Relaxed structures: SrPuO4

In SrPuO4, one O atom in 16 (4-fold site) was replaced by N, P or S. All runs used one cell of 24 atoms, in which the atoms and the lattice relaxed.

SrPuO4 (R-3m), spin-polarized, relaxed in PBEsol:
{"group": "R-3m", "cell": {"a": 3.89, "c": 18.194}, "sites": [["O", "6c", 0, 0, 0.1405], ["O", "6c", 0, 0, 0.3931], ["Pu", "3b", 0, 0, 0.5], ["Sr", "3a", 0, 0, 0]]}

SrPuO4 (R-3m), spin-polarized, relaxed in PBEsol+U:
{"group": "R-3m", "cell": {"a": 3.977, "c": 18.048}, "sites": [["O", "6c", 0, 0, 0.1423], ["O", "6c", 0, 0, 0.3914], ["Pu", "3b", 0, 0, 0.5], ["Sr", "3a", 0, 0, 0]]}

SrPuO4 (R-3m), spin-polarized, relaxed in HSE06 (doubtful: the cells may be in different spin or electronic states, so their differences needn't come from the stated change):
{"group": "R-3m", "cell": {"a": 3.969, "c": 18.058}, "sites": [["O", "6c", 0, 0, 0.1425], ["O", "6c", 0, 0, 0.3937], ["Pu", "3b", 0, 0, 0.5], ["Sr", "3a", 0, 0, 0]]}

N substituting for O (4-fold site) in SrPuO4 (R-3m), 1 in 16, spin-polarized, relaxed in PBEsol:
{"group": "R3m", "cell": {"a": 7.791, "c": 18.146}, "sites": [["N", "3a", 0, 0, 0.8996], ["O", "3a", 0, 0, 0.1043], ["O", "3a", 0, 0, 0.3599], ["O", "3a", 0, 0, 0.6395], ["O", "9b", 0.0007, 0.5003, 0.8925], ["O", "9b", 0.0028, 0.5014, 0.3589], ["O", "9b", 0.167, 0.334, 0.4404], ["O", "9b", 0.1682, 0.3363, 0.9746], ["Pu", "3a", 0, 0, 0.9989], ["Pu", "9b", 0.1667, 0.3334, 0.3332], ["Sr", "3a", 0, 0, 0.4999], ["Sr", "9b", 0.1673, 0.3347, 0.8331]]}

N substituting for O (4-fold site) in SrPuO4 (R-3m), 1 in 16, spin-polarized, relaxed in PBEsol+U:
{"group": "R3m", "cell": {"a": 7.989, "c": 17.924}, "sites": [["N", "3a", 0, 0, 0.8981], ["O", "3a", 0, 0, 0.1038], ["O", "3a", 0, 0, 0.3582], ["O", "3a", 0, 0, 0.642], ["O", "9b", 0.0018, 0.5009, 0.8904], ["O", "9b", 0.002, 0.501, 0.357], ["O", "9b", 0.167, 0.3339, 0.4423], ["O", "9b", 0.1674, 0.3349, 0.9776], ["Pu", "3a", 0, 0, 0.9983], ["Pu", "9b", 0.0002, 0.5001, 0.9998], ["Sr", "3a", 0, 0, 0.5001], ["Sr", "9b", 0.1671, 0.3343, 0.8327]]}

N substituting for O (4-fold site) in SrPuO4 (R-3m), 1 in 16, spin-polarized, relaxed in r2SCAN (doubtful: the cells may be in different spin or electronic states, so their differences needn't come from the stated change):
{"group": "R3m", "cell": {"a": 7.896, "c": 18.132}, "sites": [["N", "3a", 0, 0, 0.9001], ["O", "3a", 0, 0, 0.1041], ["O", "3a", 0, 0, 0.3581], ["O", "3a", 0, 0, 0.6416], ["O", "9b", 0.0014, 0.5007, 0.8925], ["O", "9b", 0.003, 0.5015, 0.3576], ["O", "9b", 0.1675, 0.335, 0.4404], ["O", "9b", 0.1684, 0.3368, 0.9759], ["Pu", "3a", 0, 0, 0.999], ["Pu", "9b", 0.1667, 0.3335, 0.3332], ["Sr", "3a", 0, 0, 0.4999], ["Sr", "9b", 0.1675, 0.3349, 0.833]]}

N substituting for O (4-fold site) in SrPuO4 (R-3m), 1 in 16, spin-polarized, relaxed in HSE06 (doubtful: the cells may be in different spin or electronic states, so their differences needn't come from the stated change):
{"group": "R3m", "cell": {"a": 7.89, "c": 17.899}, "sites": [["N", "3a", 0, 0, 0.9014], ["O", "3a", 0, 0, 0.1032], ["O", "3a", 0, 0, 0.3578], ["O", "3a", 0, 0, 0.6418], ["O", "9b", 0, 0.5, 0.8935], ["O", "9b", 0.0027, 0.5014, 0.3576], ["O", "9b", 0.167, 0.334, 0.4394], ["O", "9b", 0.1682, 0.3365, 0.9755], ["Pu", "3a", 0, 0, 0.999], ["Pu", "9b", 0.1668, 0.3337, 0.3332], ["Sr", "3a", 0, 0, 0.4998], ["Sr", "9b", 0.1675, 0.3351, 0.8331]]}

P substituting for O (4-fold site) in SrPuO4 (R-3m), 1 in 16, spin-polarized, relaxed in PBEsol:
{"group": "R3m", "cell": {"a": 7.815, "c": 19.028}, "sites": [["O", "3a", 0, 0, 0.1107], ["O", "3a", 0, 0, 0.35], ["O", "3a", 0, 0, 0.642], ["O", "9b", 0.0031, 0.5015, 0.8961], ["O", "9b", 0.0093, 0.5047, 0.645], ["O", "9b", 0.0105, 0.5053, 0.103], ["O", "9b", 0.1686, 0.3372, 0.6962], ["P", "3a", 0, 0, 0.8854], ["Pu", "3a", 0, 0, 0.0072], ["Pu", "9b", 0.0017, 0.5009, 0], ["Sr", "3a", 0, 0, 0.5056], ["Sr", "9b", 0.1779, 0.3557, 0.826]]}

P substituting for O (4-fold site) in SrPuO4 (R-3m), 1 in 16, spin-polarized, relaxed in HSE06 (doubtful: the cells may be in different spin or electronic states, so their differences needn't come from the stated change):
{"group": "R3m", "cell": {"a": 8.038, "c": 18.978}, "sites": [["O", "3a", 0, 0, 0.1175], ["O", "3a", 0, 0, 0.341], ["O", "3a", 0, 0, 0.6502], ["O", "9b", 0.0139, 0.507, 0.1021], ["O", "9b", 0.049, 0.5245, 0.6338], ["O", "9b", 0.169, 0.3379, 0.2323], ["O", "9b", 0.1763, 0.3526, 0.6997], ["P", "3a", 0, 0, 0.8794], ["Pu", "3a", 0, 0, 0.0098], ["Pu", "9b", 0.1676, 0.3351, 0.3345], ["Sr", "3a", 0, 0, 0.5079], ["Sr", "9b", 0.1816, 0.3631, 0.829]]}

S substituting for O (4-fold site) in SrPuO4 (R-3m), 1 in 16, spin-polarized, relaxed in PBEsol (doubtful):
{"group": "R3m", "cell": {"a": 7.833, "c": 18.892}, "sites": [["O", "3a", 0, 0, 0.1098], ["O", "3a", 0, 0, 0.3514], ["O", "3a", 0, 0, 0.643], ["O", "9b", 0.0015, 0.5008, 0.8964], ["O", "9b", 0.0068, 0.5034, 0.6453], ["O", "9b", 0.0113, 0.5056, 0.1031], ["O", "9b", 0.1693, 0.3387, 0.6953], ["Pu", "3a", 0, 0, 0.0055], ["Pu", "9b", 0.002, 0.501, 0.0004], ["S", "3a", 0, 0, 0.8799], ["Sr", "3a", 0, 0, 0.505], ["Sr", "9b", 0.1779, 0.3558, 0.828]]}

S substituting for O (4-fold site) in SrPuO4 (R-3m), 1 in 16, spin-polarized, relaxed in HSE06 (doubtful: the cells may be in different spin or electronic states, so their differences needn't come from the stated change):
{"group": "R3m", "cell": {"a": 7.996, "c": 18.608}, "sites": [["O", "3a", 0, 0, 0.1127], ["O", "3a", 0, 0, 0.3505], ["O", "3a", 0, 0, 0.6443], ["O", "9b", 0.0162, 0.5081, 0.1008], ["O", "9b", 0.1682, 0.3364, 0.231], ["O", "9b", 0.1698, 0.3396, 0.9794], ["O", "9b", 0.1702, 0.3403, 0.694], ["Pu", "3a", 0, 0, 0.0066], ["Pu", "9b", 0.0028, 0.5014, 0.0001], ["S", "3a", 0, 0, 0.8763], ["Sr", "3a", 0, 0, 0.5051], ["Sr", "9b", 0.1785, 0.357, 0.8296]]}
